Crystal record: MoWBC2 (Pmm2)

This crystal was modelled from W2B3 (Imm2) by replacing 66.7% of the B by C in an ordered pattern, then making a 2 + 2 superlattice of W and Mo (001) planes (on the ordered crystal's own axes).

The geometry is from r2SCAN (VASP, 520 eV cutoff) under symmetry constraints. Values from PBEsol (VASP) and the machine-learned potential PET-MAD-S 1.6 follow a separate relaxation.

Computing times, on virtual CPUs of a shared Intel Xeon server
Method | k-points | One run
r2SCAN (VASP) | 11×10×3 | 2.6 min on 2 CPUs
PBEsol (VASP) | 11×10×3 | 2.4 min on 1 CPU
PET-MAD-S 1.6 | n/a | under 1 s on 1 CPU
One run is the wall time to compute the 10-atom cell from scratch, at fixed geometry with those k-points, plus any analysis of its bands, orbitals and charges, which differs between methods.

A machine-learned potential finds that this structure, once disturbed, distorts and gains at least 147 meV per atom. The formation energy's elemental references include diamond-cubic C. The density of states is a broadened average over interpolated bands, and can be 20% or more from the value at the Fermi level itself.

The crystal is orthorhombic (Pmm2). Its primitive cell in POSCAR format:
MoWBC2
1.0
2.8525 0 0
0 3.2637 0
0 0 10.0276
B C Mo W
2 4 2 2
Direct
0.5 0.5 0.0888
0 0 0.5859
0 0 0.4235
0.5 0.5 0.926
0 0.5 0.1777
0.5 0 0.6713
0.5 0.5 0.4955
0 0.5 0.7584
0 0 0.9916
0.5 0 0.2587

At 0 K, PET-MAD-S 1.6 finds it unstable, with imaginary vibration in a supercell of 40 atoms (down to 85i cm⁻¹). In r2SCAN it is unstable against its elements.

Formation energy (eV/atom): r2SCAN gives 0.353, PBEsol gives 0.275, PET-MAD-S 1.6 gives 0.277
Volume per atom (Å³): r2SCAN gives 9.34, PBEsol gives 9.18, PET-MAD-S 1.6 gives 9.23
Bulk modulus (GPa): PET-MAD-S 1.6 gives 322
Density of states within 0.4 eV of E_F (states/eV per atom): r2SCAN gives 0.43, PBEsol gives 0.44

It has no band gap in r2SCAN, and the states at the Fermi level are mainly Mo d and W d.